Relaxed structures: Y4Sb3S

One point defect at a time was put into Y4Sb3S: Sb vacancy (site 1 of 2); Y interstitial. The perfect cell has 32 atoms. Its lattice was held, and the atoms relaxed.

Y4Sb3S (Cmmm), relaxed in r2SCAN:
{"group": "Cmmm", "cell": {"a": 8.563, "b": 12.112, "c": 4.285}, "sites": [["S", "2d", 0, 0, 0.5], ["Sb", "2c", 0, 0.5, 0.5], ["Sb", "4e", 0.25, 0.25, 0], ["Y", "4g", 0.2405, 0, 0], ["Y", "4j", 0, 0.2444, 0.5]]}

Y4Sb3S (Cmmm), relaxed in PBEsol:
{"group": "Cmmm", "cell": {"a": 8.447, "b": 11.943, "c": 4.219}, "sites": [["S", "2d", 0, 0, 0.5], ["Sb", "2c", 0, 0.5, 0.5], ["Sb", "4e", 0.25, 0.25, 0], ["Y", "4g", 0.2378, 0, 0], ["Y", "4j", 0, 0.2431, 0.5]]}

A neutral Sb vacancy (site 1 of 2) in Y4Sb3S (Cmmm), 32-atom cell, relaxed in r2SCAN:
{"group": "Immm", "cell": {"a": 8.563, "b": 12.112, "c": 17.138}, "sites": [["S", "2a", 0, 0, 0], ["S", "2c", 0, 0, 0.5], ["S", "4i", 0, 0, 0.2469], ["Sb", "2d", 0, 0.5, 0], ["Sb", "4j", 0, 0.5, 0.2525], ["Sb", "16o", 0.2482, 0.2513, 0.3757], ["Y", "4g", 0, 0.2439, 0], ["Y", "4h", 0, 0.2336, 0.5], ["Y", "8l", 0, 0.2463, 0.2496], ["Y", "8m", 0.2323, 0, 0.1278], ["Y", "8m", 0.2419, 0, 0.3748]]}

A neutral Sb vacancy (site 1 of 2) in Y4Sb3S (Cmmm), 32-atom cell, relaxed in PBEsol:
{"group": "Immm", "cell": {"a": 8.447, "b": 11.943, "c": 16.875}, "sites": [["S", "2a", 0, 0, 0], ["S", "2c", 0, 0, 0.5], ["S", "4i", 0, 0, 0.2477], ["Sb", "2d", 0, 0.5, 0], ["Sb", "4j", 0, 0.5, 0.2524], ["Sb", "16o", 0.2482, 0.2513, 0.3757], ["Y", "4g", 0, 0.2419, 0], ["Y", "4h", 0, 0.2312, 0.5], ["Y", "8l", 0, 0.2455, 0.2498], ["Y", "8m", 0.2283, 0, 0.1288], ["Y", "8m", 0.2388, 0, 0.3751]]}

A neutral Y interstitial in Y4Sb3S (Cmmm), 32-atom cell, relaxed in r2SCAN:
{"group": "Imm2", "cell": {"a": 12.112, "b": 17.138, "c": 8.563}, "sites": [["S", "4d", 0, 0.1186, 0.014], ["S", "4d", 0, 0.3594, 0.964], ["Sb", "4c", 0.229, 0.5, 0.2541], ["Sb", "4c", 0.2488, 0.5, 0.755], ["Sb", "4d", 0, 0.1135, 0.5176], ["Sb", "4d", 0, 0.357, 0.5472], ["Sb", "8e", 0.2459, 0.2537, 0.2545], ["Y", "2a", 0, 0, 0.2434], ["Y", "2a", 0, 0, 0.7849], ["Y", "2b", 0, 0.5, 0.7609], ["Y", "4d", 0, 0.2271, 0.2623], ["Y", "4d", 0, 0.2303, 0.7768], ["Y", "4d", 0, 0.4133, 0.2393], ["Y", "8e", 0.2455, 0.125, 0.01], ["Y", "8e", 0.2477, 0.3737, 0.998]]}

A neutral Y interstitial in Y4Sb3S (Cmmm), 32-atom cell, relaxed in PBEsol:
{"group": "Imm2", "cell": {"a": 11.943, "b": 16.875, "c": 8.447}, "sites": [["S", "4d", 0, 0.1156, 0.0085], ["S", "4d", 0, 0.3507, 0.9773], ["Sb", "4c", 0.2304, 0.5, 0.2543], ["Sb", "4c", 0.2479, 0.5, 0.7562], ["Sb", "4d", 0, 0.116, 0.5084], ["Sb", "4d", 0, 0.3572, 0.5508], ["Sb", "8e", 0.2473, 0.2529, 0.2552], ["Y", "2a", 0, 0, 0.2384], ["Y", "2a", 0, 0, 0.7779], ["Y", "2b", 0, 0.5, 0.7844], ["Y", "4d", 0, 0.228, 0.7789], ["Y", "4d", 0, 0.2286, 0.2406], ["Y", "4d", 0, 0.4171, 0.2458], ["Y", "8e", 0.2442, 0.1248, 0.0097], ["Y", "8e", 0.2471, 0.3731, 0.9997]]}
